Relaxed structures: Ge

Hydrostatic pressure was applied to Ge. The atoms and the lattice relaxed at each pressure.

Ge (Fd-3m), relaxed in MS2 (GPAW):
{"group": "Fd-3m", "origin": 2, "cell": {"a": 5.675}, "sites": [["Ge", "8b", 0.125, 0.125, 0.625]]}

Ge (Fd-3m), at 1.5 GPa, relaxed in PBEsol (VASP):
{"group": "Fd-3m", "origin": 2, "cell": {"a": 5.632}, "sites": [["Ge", "8b", 0.125, 0.125, 0.625]]}

Ge (Fd-3m), at 1.5 GPa, relaxed in PBE (GPAW):
{"group": "Fd-3m", "origin": 2, "cell": {"a": 5.722}, "sites": [["Ge", "8b", 0.125, 0.125, 0.625]]}

Ge (Fd-3m), at 1.5 GPa, relaxed in MS2 (GPAW):
{"group": "Fd-3m", "origin": 2, "cell": {"a": 5.638}, "sites": [["Ge", "8b", 0.125, 0.125, 0.625]]}

Ge (Fd-3m), at 3 GPa, relaxed in PBEsol (VASP):
{"group": "Fd-3m", "origin": 2, "cell": {"a": 5.597}, "sites": [["Ge", "8b", 0.125, 0.125, 0.625]]}

Ge (Fd-3m), at 3 GPa, relaxed in MS2 (GPAW):
{"group": "Fd-3m", "origin": 2, "cell": {"a": 5.605}, "sites": [["Ge", "8b", 0.125, 0.125, 0.625]]}

Ge (Fd-3m), at 4.5 GPa, relaxed in PBEsol (VASP):
{"group": "Fd-3m", "origin": 2, "cell": {"a": 5.564}, "sites": [["Ge", "8b", 0.125, 0.125, 0.625]]}

Ge (Fd-3m), at 4.5 GPa, relaxed in PBE (GPAW):
{"group": "Fd-3m", "origin": 2, "cell": {"a": 5.645}, "sites": [["Ge", "8b", 0.125, 0.125, 0.625]]}

Ge (Fd-3m), at 4.5 GPa, relaxed in MS2 (GPAW):
{"group": "Fd-3m", "origin": 2, "cell": {"a": 5.574}, "sites": [["Ge", "8b", 0.125, 0.125, 0.625]]}

Ge (Fd-3m), at 6 GPa, relaxed in PBEsol (VASP):
{"group": "Fd-3m", "origin": 2, "cell": {"a": 5.534}, "sites": [["Ge", "8b", 0.125, 0.125, 0.625]]}

Ge (Fd-3m), at 6 GPa, relaxed in PBE (GPAW):
{"group": "Fd-3m", "origin": 2, "cell": {"a": 5.612}, "sites": [["Ge", "8b", 0.125, 0.125, 0.625]]}

Ge (Fd-3m), at 6 GPa, relaxed in MS2 (GPAW):
{"group": "Fd-3m", "origin": 2, "cell": {"a": 5.545}, "sites": [["Ge", "8b", 0.125, 0.125, 0.625]]}
